Relaxed structures: Pt3TeS2Se3

In Pt3TeS2Se3, every Pt atom was replaced by Pd or Sn. Each began in the structure of Pt3TeS2Se3, and the atoms and the lattice relaxed within its symmetry.

Pt3TeS2Se3 (P3m1), relaxed in HSE06+D3(BJ) (doubtful: it relaxed to a cell whose proportions differ from the given one's by over 8%):
{"group": "P3m1", "cell": {"a": 3.704, "c": 14.272}, "sites": [["Pt", "1b", "1/3", "2/3", 0.0154], ["Pt", "1b", "1/3", "2/3", 0.3345], ["Pt", "1b", "1/3", "2/3", 0.6538], ["S", "1a", 0, 0, 0.2561], ["S", "1c", "2/3", "1/3", 0.4124], ["Se", "1a", 0, 0, 0.5643], ["Se", "1c", "2/3", "1/3", 0.1074], ["Se", "1c", "2/3", "1/3", 0.7426], ["Te", "1a", 0, 0, 0.9135]]}

Pd3TeS2Se3 (P3m1), relaxed in rVV10:
{"group": "P3m1", "cell": {"a": 3.822, "c": 14.784}, "sites": [["Pd", "1b", "1/3", "2/3", 0.0157], ["Pd", "1b", "1/3", "2/3", 0.3347], ["Pd", "1b", "1/3", "2/3", 0.6534], ["S", "1a", 0, 0, 0.2559], ["S", "1c", "2/3", "1/3", 0.4137], ["Se", "1a", 0, 0, 0.5634], ["Se", "1c", "2/3", "1/3", 0.1077], ["Se", "1c", "2/3", "1/3", 0.7432], ["Te", "1a", 0, 0, 0.9123]]}

Pd3TeS2Se3 (P3m1), relaxed in HSE06+D3(BJ):
{"group": "P3m1", "cell": {"a": 3.701, "c": 13.893}, "sites": [["Pd", "1b", "1/3", "2/3", 0.0155], ["Pd", "1b", "1/3", "2/3", 0.3347], ["Pd", "1b", "1/3", "2/3", 0.6537], ["S", "1a", 0, 0, 0.254], ["S", "1c", "2/3", "1/3", 0.4154], ["Se", "1a", 0, 0, 0.5614], ["Se", "1c", "2/3", "1/3", 0.1098], ["Se", "1c", "2/3", "1/3", 0.7456], ["Te", "1a", 0, 0, 0.9098]]}

Sn3TeS2Se3 (P3m1), relaxed in rVV10:
{"group": "P3m1", "cell": {"a": 3.9, "c": 18.311}, "sites": [["S", "1a", 0, 0, 0.2564], ["S", "1c", "2/3", "1/3", 0.4143], ["Se", "1a", 0, 0, 0.5648], ["Se", "1c", "2/3", "1/3", 0.1058], ["Se", "1c", "2/3", "1/3", 0.7426], ["Sn", "1b", "1/3", "2/3", 0.0177], ["Sn", "1b", "1/3", "2/3", 0.3356], ["Sn", "1b", "1/3", "2/3", 0.653], ["Te", "1a", 0, 0, 0.9098]]}

Sn3TeS2Se3 (P3m1), relaxed in HSE06+D3(BJ):
{"group": "P3m1", "cell": {"a": 3.768, "c": 17.909}, "sites": [["S", "1a", 0, 0, 0.2565], ["S", "1c", "2/3", "1/3", 0.4127], ["Se", "1a", 0, 0, 0.5689], ["Se", "1c", "2/3", "1/3", 0.1018], ["Se", "1c", "2/3", "1/3", 0.7444], ["Sn", "1b", "1/3", "2/3", 0.0141], ["Sn", "1b", "1/3", "2/3", 0.3346], ["Sn", "1b", "1/3", "2/3", 0.6563], ["Te", "1a", 0, 0, 0.9109]]}

Sn3TeS2Se3 (P3m1), held on the lattice of Pt3TeS2Se3, relaxed in r2SCAN+D3(BJ):
{"group": "P3m1", "cell": {"a": 3.715, "c": 15.728}, "sites": [["S", "1a", 0, 0, 0.2481], ["S", "1c", "2/3", "1/3", 0.4221], ["Se", "1a", 0, 0, 0.555], ["Se", "1c", "2/3", "1/3", 0.1159], ["Se", "1c", "2/3", "1/3", 0.7512], ["Sn", "1b", "1/3", "2/3", 0.0184], ["Sn", "1b", "1/3", "2/3", 0.3352], ["Sn", "1b", "1/3", "2/3", 0.6519], ["Te", "1a", 0, 0, 0.9022]]}

Sn3TeS2Se3 (P3m1), held on the lattice of Pt3TeS2Se3, relaxed in rVV10:
{"group": "P3m1", "cell": {"a": 3.807, "c": 15.479}, "sites": [["S", "1a", 0, 0, 0.2454], ["S", "1c", "2/3", "1/3", 0.4255], ["Se", "1a", 0, 0, 0.5507], ["Se", "1c", "2/3", "1/3", 0.12], ["Se", "1c", "2/3", "1/3", 0.7552], ["Sn", "1b", "1/3", "2/3", 0.0195], ["Sn", "1b", "1/3", "2/3", 0.3356], ["Sn", "1b", "1/3", "2/3", 0.6506], ["Te", "1a", 0, 0, 0.8975]]}

Sn3TeS2Se3 (P3m1), held on the lattice of Pt3TeS2Se3, relaxed in HSE06+D3(BJ) (doubtful: it relaxed to a cell whose proportions differ from the given one's by over 8%):
{"group": "P3m1", "cell": {"a": 3.704, "c": 14.272}, "sites": [["S", "1a", 0, 0, 0.2443], ["S", "1c", "2/3", "1/3", 0.4258], ["Se", "1a", 0, 0, 0.548], ["Se", "1c", "2/3", "1/3", 0.1229], ["Se", "1c", "2/3", "1/3", 0.7547], ["Sn", "1b", "1/3", "2/3", 0.0201], ["Sn", "1b", "1/3", "2/3", 0.3351], ["Sn", "1b", "1/3", "2/3", 0.6497], ["Te", "1a", 0, 0, 0.8993]]}
